Relaxed structures: Cd2Mg2STe2Se

In Cd2Mg2STe2Se, every Cd atom was replaced by Hg or Pb. Each began in the structure of Cd2Mg2STe2Se, and the atoms and the lattice relaxed within its symmetry.

Cd2Mg2STe2Se (Amm2), relaxed in rSCAN (VASP):
{"group": "Amm2", "cell": {"a": 4.394, "b": 8.827, "c": 12.286}, "sites": [["Cd", "4d", 0, 0.2432, 0.2622], ["Mg", "2b", 0.5, 0, 0.4811], ["Mg", "2b", 0.5, 0, 0.9896], ["S", "2a", 0, 0, 0.382], ["Se", "2a", 0, 0, 0.8805], ["Te", "4e", 0.5, 0.248, 0.6212]]}

Cd2Mg2STe2Se (Amm2), relaxed in MS0 (VASP):
{"group": "Amm2", "cell": {"a": 4.389, "b": 8.845, "c": 12.301}, "sites": [["Cd", "4d", 0, 0.2431, 0.2613], ["Mg", "2b", 0.5, 0, 0.4818], ["Mg", "2b", 0.5, 0, 0.9895], ["S", "2a", 0, 0, 0.3822], ["Se", "2a", 0, 0, 0.8795], ["Te", "4e", 0.5, 0.2485, 0.6222]]}

Cd2Mg2STe2Se (Amm2), relaxed in HSE06 (our DFT code):
{"group": "Amm2", "cell": {"a": 4.397, "b": 8.825, "c": 12.33}, "sites": [["Cd", "4d", 0, 0.2433, 0.2621], ["Mg", "2b", 0.5, 0, 0.4814], ["Mg", "2b", 0.5, 0, 0.99], ["S", "2a", 0, 0, 0.3812], ["Se", "2a", 0, 0, 0.8799], ["Te", "4e", 0.5, 0.2479, 0.6216]]}

Cd2Mg2STe2Se (Amm2), relaxed in vdW-DF-cx (SIESTA):
{"group": "Amm2", "cell": {"a": 4.427, "b": 8.847, "c": 12.289}, "sites": [["Cd", "4d", 0, 0.2424, 0.262], ["Mg", "2b", 0.5, 0, 0.4811], ["Mg", "2b", 0.5, 0, 0.9899], ["S", "2a", 0, 0, 0.3807], ["Se", "2a", 0, 0, 0.8789], ["Te", "4e", 0.5, 0.2476, 0.6227]]}

Hg2Mg2STe2Se (Amm2), relaxed in PBEsol (our DFT code):
{"group": "Amm2", "cell": {"a": 4.422, "b": 8.802, "c": 12.126}, "sites": [["Hg", "4d", 0, 0.2436, 0.2611], ["Mg", "2b", 0.5, 0, 0.4785], ["Mg", "2b", 0.5, 0, 0.9899], ["S", "2a", 0, 0, 0.3824], ["Se", "2a", 0, 0, 0.8822], ["Te", "4e", 0.5, 0.2468, 0.6224]]}

Hg2Mg2STe2Se (Amm2), relaxed in rSCAN (VASP):
{"group": "Amm2", "cell": {"a": 4.43, "b": 8.884, "c": 12.232}, "sites": [["Hg", "4d", 0, 0.2434, 0.2608], ["Mg", "2b", 0.5, 0, 0.4796], ["Mg", "2b", 0.5, 0, 0.9895], ["S", "2a", 0, 0, 0.3846], ["Se", "2a", 0, 0, 0.8833], ["Te", "4e", 0.5, 0.2477, 0.6207]]}

Hg2Mg2STe2Se (Amm2), relaxed in MS0 (VASP):
{"group": "Amm2", "cell": {"a": 4.421, "b": 8.872, "c": 12.17}, "sites": [["Hg", "4d", 0, 0.2453, 0.2586], ["Mg", "2b", 0.5, 0, 0.4794], ["Mg", "2b", 0.5, 0, 0.9902], ["S", "2a", 0, 0, 0.3837], ["Se", "2a", 0, 0, 0.8825], ["Te", "4e", 0.5, 0.2477, 0.6235]]}

Hg2Mg2STe2Se (Amm2), relaxed in HSE06 (our DFT code):
{"group": "Amm2", "cell": {"a": 4.426, "b": 8.853, "c": 12.265}, "sites": [["Hg", "4d", 0, 0.2438, 0.2606], ["Mg", "2b", 0.5, 0, 0.4798], ["Mg", "2b", 0.5, 0, 0.99], ["S", "2a", 0, 0, 0.3829], ["Se", "2a", 0, 0, 0.8823], ["Te", "4e", 0.5, 0.2476, 0.6219]]}

Hg2Mg2STe2Se (Amm2), relaxed in vdW-DF-cx (SIESTA):
{"group": "Amm2", "cell": {"a": 4.472, "b": 8.913, "c": 12.16}, "sites": [["Hg", "4d", 0, 0.2435, 0.2618], ["Mg", "2b", 0.5, 0, 0.4774], ["Mg", "2b", 0.5, 0, 0.9906], ["S", "2a", 0, 0, 0.3821], ["Se", "2a", 0, 0, 0.8824], ["Te", "4e", 0.5, 0.246, 0.622]]}

Pb2Mg2STe2Se (Amm2), unstable to distortion according to a learned potential, relaxed in PBEsol (our DFT code):
{"group": "Amm2", "cell": {"a": 4.162, "b": 11.478, "c": 9.55}, "sites": [["Mg", "2b", 0.5, 0, 0.5584], ["Mg", "2b", 0.5, 0, 0.9509], ["Pb", "4d", 0, 0.2293, 0.3227], ["S", "2a", 0, 0, 0.4118], ["Se", "2a", 0, 0, 0.7837], ["Te", "4e", 0.5, 0.2231, 0.0748]]}

Pb2Mg2STe2Se (Amm2), unstable to distortion according to a learned potential, relaxed in rSCAN (VASP):
{"group": "Amm2", "cell": {"a": 4.212, "b": 11.577, "c": 9.686}, "sites": [["Mg", "2b", 0.5, 0, 0.5578], ["Mg", "2b", 0.5, 0, 0.9483], ["Pb", "4d", 0, 0.2272, 0.3191], ["S", "2a", 0, 0, 0.4175], ["Se", "2a", 0, 0, 0.7877], ["Te", "4e", 0.5, 0.2197, 0.0752]]}

Pb2Mg2STe2Se (Amm2), unstable to distortion according to a learned potential, relaxed in MS0 (VASP):
{"group": "Amm2", "cell": {"a": 4.177, "b": 11.582, "c": 9.589}, "sites": [["Mg", "2b", 0.5, 0, 0.5541], ["Mg", "2b", 0.5, 0, 0.9506], ["Pb", "4d", 0, 0.2295, 0.3213], ["S", "2a", 0, 0, 0.412], ["Se", "2a", 0, 0, 0.7877], ["Te", "4e", 0.5, 0.2217, 0.0766]]}

Pb2Mg2STe2Se (Amm2), unstable to distortion according to a learned potential, relaxed in HSE06 (our DFT code):
{"group": "Amm2", "cell": {"a": 4.21, "b": 11.562, "c": 9.646}, "sites": [["Mg", "2b", 0.5, 0, 0.5574], ["Mg", "2b", 0.5, 0, 0.9489], ["Pb", "4d", 0, 0.228, 0.3208], ["S", "2a", 0, 0, 0.4162], ["Se", "2a", 0, 0, 0.7871], ["Te", "4e", 0.5, 0.2207, 0.0745]]}

Pb2Mg2STe2Se (Amm2), unstable to distortion according to a learned potential, relaxed in vdW-DF-cx (SIESTA):
{"group": "Amm2", "cell": {"a": 4.23, "b": 11.636, "c": 9.59}, "sites": [["Mg", "2b", 0.5, 0, 0.5574], ["Mg", "2b", 0.5, 0, 0.9572], ["Pb", "4d", 0, 0.2295, 0.3194], ["S", "2a", 0, 0, 0.4096], ["Se", "2a", 0, 0, 0.7872], ["Te", "4e", 0.5, 0.2248, 0.0749]]}

Hg2Mg2STe2Se (Amm2), held on the lattice of Cd2Mg2STe2Se, relaxed in r2SCAN (our DFT code):
{"group": "Amm2", "cell": {"a": 4.398, "b": 8.831, "c": 12.296}, "sites": [["Hg", "4d", 0, 0.2433, 0.2609], ["Mg", "2b", 0.5, 0, 0.48], ["Mg", "2b", 0.5, 0, 0.9898], ["S", "2a", 0, 0, 0.3837], ["Se", "2a", 0, 0, 0.8825], ["Te", "4e", 0.5, 0.2476, 0.6211]]}

Hg2Mg2STe2Se (Amm2), held on the lattice of Cd2Mg2STe2Se, relaxed in PBEsol (our DFT code):
{"group": "Amm2", "cell": {"a": 4.386, "b": 8.751, "c": 12.198}, "sites": [["Hg", "4d", 0, 0.2436, 0.2612], ["Mg", "2b", 0.5, 0, 0.4787], ["Mg", "2b", 0.5, 0, 0.9904], ["S", "2a", 0, 0, 0.382], ["Se", "2a", 0, 0, 0.882], ["Te", "4e", 0.5, 0.2466, 0.6223]]}

Hg2Mg2STe2Se (Amm2), held on the lattice of Cd2Mg2STe2Se, relaxed in rSCAN (VASP):
{"group": "Amm2", "cell": {"a": 4.394, "b": 8.827, "c": 12.286}, "sites": [["Hg", "4d", 0, 0.2434, 0.2609], ["Mg", "2b", 0.5, 0, 0.4797], ["Mg", "2b", 0.5, 0, 0.9898], ["S", "2a", 0, 0, 0.3843], ["Se", "2a", 0, 0, 0.8831], ["Te", "4e", 0.5, 0.2475, 0.6206]]}

Hg2Mg2STe2Se (Amm2), held on the lattice of Cd2Mg2STe2Se, relaxed in MS0 (VASP):
{"group": "Amm2", "cell": {"a": 4.389, "b": 8.846, "c": 12.3}, "sites": [["Hg", "4d", 0, 0.2453, 0.2587], ["Mg", "2b", 0.5, 0, 0.4799], ["Mg", "2b", 0.5, 0, 0.9907], ["S", "2a", 0, 0, 0.3832], ["Se", "2a", 0, 0, 0.882], ["Te", "4e", 0.5, 0.2476, 0.6234]]}

Hg2Mg2STe2Se (Amm2), held on the lattice of Cd2Mg2STe2Se, relaxed in HSE06 (our DFT code):
{"group": "Amm2", "cell": {"a": 4.397, "b": 8.825, "c": 12.33}, "sites": [["Hg", "4d", 0, 0.2438, 0.2608], ["Mg", "2b", 0.5, 0, 0.4801], ["Mg", "2b", 0.5, 0, 0.9904], ["S", "2a", 0, 0, 0.3826], ["Se", "2a", 0, 0, 0.882], ["Te", "4e", 0.5, 0.2474, 0.6217]]}

Hg2Mg2STe2Se (Amm2), held on the lattice of Cd2Mg2STe2Se, relaxed in vdW-DF-cx (SIESTA):
{"group": "Amm2", "cell": {"a": 4.427, "b": 8.845, "c": 12.293}, "sites": [["Hg", "4d", 0, 0.2436, 0.2619], ["Mg", "2b", 0.5, 0, 0.4778], ["Mg", "2b", 0.5, 0, 0.9911], ["S", "2a", 0, 0, 0.3816], ["Se", "2a", 0, 0, 0.8822], ["Te", "4e", 0.5, 0.2458, 0.6218]]}
